Computed properties of CoNiZnGe (I-4m2)

The starting structure is a calculated one from the Alexandria database (agm005181210).

PBEsol: plane-wave DFT (our DFT code), gave the structure
HSE06: hybrid DFT (our DFT code), relaxed for itself
r2SCAN: meta-GGA DFT (VASP), relaxed for itself
HSE12s: hybrid DFT (our DFT code), relaxed for itself

Computing times, on virtual CPUs of a shared AMD EPYC server
Method | k-points | One run
PBEsol (our DFT code) | 13×13×13 | 31 s on 1 CPU
MVS (VASP) | 13×13×13 | not given
r2SCAN (VASP) | 13×13×13 | not given
HSE06 (our DFT code) | 11×11×11 | 38 s on 6 CPUs
HSE12s (our DFT code) | 11×11×11 | 53 s on 6 CPUs
One run is the wall time to compute the 4-atom cell from scratch, at fixed geometry with those k-points, plus any analysis of its bands, orbitals and charges, which differs between methods.

The properties listed below are for a state with no moment on Co or Ni. The Fermi velocity is from interpolated bands, which at times puts it 10 to 20% too low. HSE06 tends to make a metal's bands too wide and its moments too large, so a GGA is often nearer to measurement. HSE12s tends to make a metal's bands too wide and its moments too large, so a GGA is often nearer to measurement. HSE12s is a refit of the screened hybrid HSE06, with more exact exchange of half the range. The density of states is a broadened average over interpolated bands, and can be 20% or more from the value at the Fermi level itself.

Formation energy (eV/atom): PBEsol gives −0.218, HSE06 gives −0.036, r2SCAN gives −0.103
Volume per atom (Å³): PBEsol gives 11.54, HSE06 gives 11.63, r2SCAN gives 11.65, HSE12s gives 11.63
Bulk modulus (GPa): PBEsol gives 191
Density of states at E_F (states/eV per atom): PBEsol gives 0.59, HSE06 gives 0.25, r2SCAN gives 0.53, HSE12s gives 0.24
Shear modulus (GPa): PBEsol gives 57
Debye temperature from elasticity (K): PBEsol gives 369
Highest phonon at Γ (cm⁻¹): PBEsol gives 253, HSE06 gives 247
Mean Fermi velocity (10⁵ m/s): PBEsol gives 4.1, HSE06 gives 7.8, r2SCAN gives 4.4, HSE12s gives 8.6

It has no band gap in PBEsol, and the states at the Fermi level are mainly Co d and Ni d. It has none in HSE06 or HSE12s either. The machine-learned potential MACE-MPA-0 has no result, as it relaxes the parent to another structure.

At 0 K, PBEsol finds no imaginary vibration at the zone centre.

The crystal is tetragonal (I-4m2). Its primitive cell in fractional coordinates:
a, b, c = 4.171, 4.171, 4.171 Å; α, β, γ = 125.71°, 125.71°, 80.37°
Co 0 0 0
Ni 0.5 0.5 0
Zn 0.25 0.75 0.5
Ge 0.75 0.25 0.5